Orthorhombic LaHfNO2 from first principles

LaHfNO2 was built from LaTiNO2 (Pmma) by replacing Ti by Hf.

PBE: plane-wave DFT (Quantum ESPRESSO), gave the structure
SevenNet-l3i5: machine-learned potential, relaxed for itself
r2SCAN: meta-GGA DFT (VASP), at the PBE geometry
PBEsol: plane-wave DFT (VASP), at the PBE geometry

Computing times, on virtual CPUs of a shared server
Method | k-points | One run
PBE (Quantum ESPRESSO) | 4×6×4 | 5.1 min on 8 CPUs
PBEsol (VASP) | 4×6×4 | not given
r2SCAN (VASP) | 4×6×4 | not given
SevenNet-l3i5 | n/a | under 1 s on 1 CPU
One run is the wall time to compute the 10-atom cell from scratch, at fixed geometry with those k-points, plus any analysis of its bands, orbitals and charges, which differs between methods.

A machine-learned potential finds that this structure, once disturbed, distorts and gains at least 130 meV per atom.

The crystal is orthorhombic (Pmma). Its primitive cell in fractional coordinates:
a, b, c = 5.972, 3.989, 5.997 Å; α, β, γ = 90°, 90°, 90°
N 0 0.5 0.5
N 0.5 0.5 0.5
O 0 0.5 0
O 0.5 0.5 0
O 0.75 0 0.8142
O 0.25 0 0.1858
Hf 0.25 0.5 0.2641
Hf 0.75 0.5 0.7359
La 0.25 0 0.7756
La 0.75 0 0.2244

La has 7 O at 2.46 to 2.99 Å; Hf has 2 N at 2.06 and 4 O at 2.05 to 2.18 Å.

Band gap (eV): PBE gives 1.39, r2SCAN gives 1.71, PBEsol gives 1.30
Formation energy (eV/atom): PBE gives −2.694, SevenNet-l3i5 gives −2.754
Volume per atom (Å³): PBE gives 14.28, SevenNet-l3i5 gives 14.32
Harmonic-mean electron mass (m_e): PBEsol gives 0.536

In PBE the gap is direct; the valence edge is mainly N p; the conduction edge is mainly La d.

At 0 K, SevenNet-l3i5 finds it unstable, with imaginary vibration at the zone centre (down to 208i cm⁻¹).